Tetragonal HfZr3N4 from first principles

The starting structure is that of ZrN (Fm-3m), with 1/4 of the Zr replaced by Hf in one ordered arrangement.

The geometry is from PBE (VASP, 520 eV cutoff) under symmetry constraints. Values from the machine-learned potential PET-MAD-S 1.6 follow a separate relaxation.

Computing times, on virtual CPUs of a shared server
Method | k-points | One run
PBE (VASP) | 11×11×4 | 2.7 min on 1 CPU
r2SCAN+rVV10 (VASP) | 11×11×4 | 5.4 min on 2 CPUs
PET-MAD-S 1.6 | n/a | under 1 s on 1 CPU
One run is the wall time to compute the 8-atom cell from scratch, at fixed geometry with those k-points, plus any analysis of its bands, orbitals and charges, which differs between methods.

The density of states is a broadened average over interpolated bands, and can be 20% or more from the value at the Fermi level itself.

The crystal is tetragonal (P4/mmm). Its primitive cell in extended XYZ format, in Å:
8
Lattice="-3.2407 0 0 0 -3.2407 0 0 0 9.1557" pbc="T T T"
N 0 0 0
N -1.62 -1.62 2.257
N 0 0 4.578
N -1.62 -1.62 6.899
Zr 0 0 2.3
Zr -1.62 -1.62 4.578
Zr 0 0 6.855
Hf -1.62 -1.62 0

At 0 K, PET-MAD-S 1.6 finds no imaginary vibration in a supercell of 32 atoms.

Method | Formation energy (eV/atom) | Volume per atom (Å³) | Bulk modulus (GPa) | Density of states at E_F (states/eV per atom)
PBE | −1.759 | 12.02 | n/a | 0.31
PET-MAD-S 1.6 | −1.964 | 12.03 | 212 | n/a

It has no band gap in PBE, and the states at the Fermi level are mainly Zr d.